ZrAgSn (I4mm)

ZrAgSn was modelled from ZrAgAl (I4mm) by replacing Al by Sn.

Method
The geometry is from r2SCAN (our DFT code, 500 eV cutoff) under symmetry constraints. Values from the hybrid HSE06 (our DFT code) follow a separate relaxation.

Computing times, on virtual CPUs of a shared AMD EPYC server
Method | k-points | One run
r2SCAN (our DFT code) | 12×12×12 | 68 s on 1 CPU
OFR2 (VASP) | 12×12×12 | not given
r2SCAN+D3(BJ)-ATM (our DFT code) | 12×12×12 | 45 s on 1 CPU
HSE06 (our DFT code) | 10×10×10 | 49 s on 6 CPUs
HISS (our DFT code) | 10×10×10 | 48 s on 6 CPUs
One run is the wall time to compute the 3-atom cell from scratch, at fixed geometry with those k-points, plus any analysis of its bands, orbitals and charges, which differs between methods.

The plasma energy is the unscreened one, from the bands' slopes on the Fermi surface, which was sampled on a fine grid of its own, and not on the k-mesh. It is not the plasmon's energy, which is shifted by transitions between bands. Among metals that have been measured, Drude fits to optical data mostly come within 10% of such values for simple and noble metals. They are up to about 40% lower for transition metals and their compounds, and lower still for strongly correlated ones. The mean over directions is a root mean square. The product ρλ of resistivity and mean free path follows from the Fermi surface alone, which was sampled on a fine grid of its own, and not on the k-mesh. It assumes one mean free path λ for all electrons, and gives neither ρ nor λ by itself. The smaller it is, the less resistivity a thin film's or wire's surfaces add. As a guide to real films it is rough: among metals that have been measured, fits to resistivity against thickness match it for some, and are larger for most, at times tenfold. The mean over directions is a harmonic one, and can be far from the value in any one direction: here the values in the basal plane and along c differ by a factor of up to 2.0. HSE06 tends to make a metal's bands too wide and its moments too large, so a GGA is often nearer to measurement.

Structure
The crystal is tetragonal (I4mm). Its primitive cell in extended XYZ format, in Å:
3
Lattice="0 -3.192 0 -3.192 0 0 1.596 -1.596 -6.201" pbc="T T T"
Sn 0 -3.192 -4.182
Zr 0 -3.192 -0.162
Ag -1.596 -1.596 -2.148

Properties
Property | r2SCAN | HSE06
Formation energy (eV/atom) | −0.115 | −0.128
Volume per atom (Å³) | 21.06 | 21.01
Drude plasma energy (mean over directions), in eV | 4.68 | n/a
Resistivity times mean free path, ρλ (mean over directions), in 10⁻¹⁶ Ω m² | 12.8 | n/a

It has no band gap in r2SCAN. It has none in HSE06 or HISS either.

Stability
At 0 K, PBEsol in our DFT code finds almost no stiffness against one strain.